Relaxed structures: CeHfN2

Films of CeHfN2 with (110) faces were cut to different thicknesses. Each has the bulk's composition, and bare surfaces. Indices refer to the conventional cell of the ordered crystal (P4/mmm). On the cubic axes of the simpler crystal in which Ce and Hf aren't told apart, (110) is of the type {100}. The in-plane lattice was held at the bulk's, and all atoms relaxed.

The (110) surface of CeHfN2 (P4/mmm), 4.8 Å film, relaxed in PBEsol (VASP):
8
Lattice="4.7378 0 0 0 4.7553 0 0 0 15.3777" pbc="T T F"
Ce 0 2.378 6.326
N 0 0 6.593
N 2.369 2.378 6.569
Hf 2.369 0 6.727
Hf 2.369 2.378 8.651
N 2.369 0 8.809
N 0 2.378 8.784
Ce 0 0 9.052

The (110) surface of CeHfN2 (P4/mmm), 7.1 Å film, relaxed in PBEsol (VASP):
12
Lattice="4.7378 0 0 0 4.7553 0 0 0 17.7555" pbc="T T F"
N 0 0 6.437
Ce 0 2.378 6.382
N 2.369 2.378 6.62
Hf 2.369 0 6.789
Ce 0 0 8.878
N 2.369 0 8.878
N 0 2.378 8.878
Hf 2.369 2.378 8.878
Hf 2.369 0 10.966
N 2.369 2.378 11.135
N 0 0 11.319
Ce 0 2.378 11.374

The (110) surface of CeHfN2 (P4/mmm), 9.5 Å film, relaxed in PBEsol (VASP):
16
Lattice="4.7378 0 0 0 4.7553 0 0 0 20.1332" pbc="T T F"
Ce 0 2.378 6.374
N 0 0 6.516
N 2.369 2.378 6.67
Hf 2.369 0 6.818
N 0 2.378 8.725
Ce 0 0 8.936
N 2.369 0 8.901
Hf 2.369 2.378 8.924
Hf 2.369 0 11.209
Ce 0 2.378 11.197
N 2.369 2.378 11.232
N 0 0 11.408
Hf 2.369 2.378 13.315
N 2.369 0 13.463
N 0 2.378 13.618
Ce 0 0 13.759
